Tetragonal Rb2CuAuCl6 from first principles

This crystal was modelled from Cs2CuAuCl6 (I4/mmm) by replacing Cs by Rb.

We optimised the atoms and lattice with plane-wave HSE06 in VASP, keeping the symmetry. We then ran PBEsol+U (Quantum ESPRESSO; U = 6 eV on Cu 3d with atomic projectors) and the hybrid LC-ωPBE (VASP) on the result. For comparison we relaxed it with r2SCAN (VASP).

Computing times, on virtual CPUs of a shared Intel Xeon server
Method | k-points | One run
HSE06 (VASP) | 2×2×2 | not given
r2SCAN (VASP) | 5×5×5 | not given
PBEsol+U (Quantum ESPRESSO) | 5×5×5 | 9.2 min on 2 CPUs
LC-ωPBE (VASP) | 3×3×3 | not given
PBEsol+DMFT (w2dynamics) | 6×6×6 | not given
One run is the wall time to compute the 10-atom cell from scratch, at fixed geometry with those k-points, plus any analysis of its bands, orbitals and charges, which differs between methods. Semilocal runs correct the energies, forces and stresses of HSE06 (VASP) for a coarse k-mesh, and a single run's time leaves them out. DMFT's k-points and times are for primitive cells, which can have fewer atoms, and one run covers its bands and all the iterations of its loop.

The LC-ωPBE k-mesh misses a band edge, which was reached by a step of 0.42 eV along the r2SCAN bands. Optical values are for the mean permittivity over polarisations, from direct transitions, broadened by 0.1 eV or more, and lack excitons, local fields and phonons. They have a k-mesh of their own (8×8×8), which can leave them a few per cent off. For LC-ωPBE they come from the transitions of r2SCAN, all moved by the difference between the direct gaps, which can jump by a few tenths of an eV where that gap changes its k-point or its bands. For HSE06 they come from its own bands, often on a coarser mesh. The onset of absorption is not the band gap. In tests on known crystals, it was typically 23% too low in PBEsol and 8% too low in r2SCAN, but 9% too high with the hybrid HSE06. In tests on transparent crystals, the index at 589 nm was typically 11% too high in PBEsol and 6% too high in r2SCAN, and 3 or 4% off with the hybrid HSE06. LC-ωPBE is a long-range-corrected hybrid that was made for molecules, and leaves out a solid's screening. LC-ωPBE typically makes a semiconductor's gap 4.5 eV too wide. The HSE06 k-mesh is coarse, which can put its gap about 0.05 eV off.

data_Rb2CuAuCl6
_symmetry_space_group_name_H-M 'I4/mmm'
_symmetry_Int_Tables_number 139
_cell_length_a 7.265
_cell_length_b 7.265
_cell_length_c 10.829
_cell_angle_alpha 90
_cell_angle_beta 90
_cell_angle_gamma 90
loop_
_atom_site_label
_atom_site_fract_x
_atom_site_fract_y
_atom_site_fract_z
Cl1 0 0 0.1991
Cl2 0.2749 0.2749 0
Cu1 0 0 0
Rb1 0 0.5 0.25
Au1 0 0 0.5

Cu has 6 Cl at 2.16 to 2.82 Å; Au has 4 Cl at 2.31 Å.

Property | HSE06 | r2SCAN | PBEsol+U | LC-ωPBE
Band gap (eV) | 1.26 | 0.31 | 0.98 | 5.71
Formation energy (eV/atom) | −1.149 | −1.295 | n/a | n/a
Volume per atom (Å³) | 28.58 | 26.53 | n/a | n/a
Onset of strong absorption (10 per μm), in eV | 1.30 | 0.44 | n/a | 5.56
Reflectance at 589 nm (%) | 26.4 | 13.0 | n/a | 12.9
Refractive index at 589 nm | 1.19 | 1.07 | n/a | 2.12

In VASP, PBEsol gives a reflectance at 589 nm of 19.2% (while in GPAW it gives 15.4%). TASK in the program GPAW has no result, as it didn't converge within the allowed steps. Dynamical mean-field theory (PBEsol+DMFT in w2dynamics; U = 9.4 eV and J = 0.98 eV on Cu d; a static U of 4 eV on Cl p) describes the paramagnet at 600 K. Such results depend on U and J, and a gap is typically 0.6 eV off. The paramagnet is an insulator, whose states are 7% Cu d just below the gap and 2% just above. It has a gap of about 2.0 eV and no large unscreened d moment.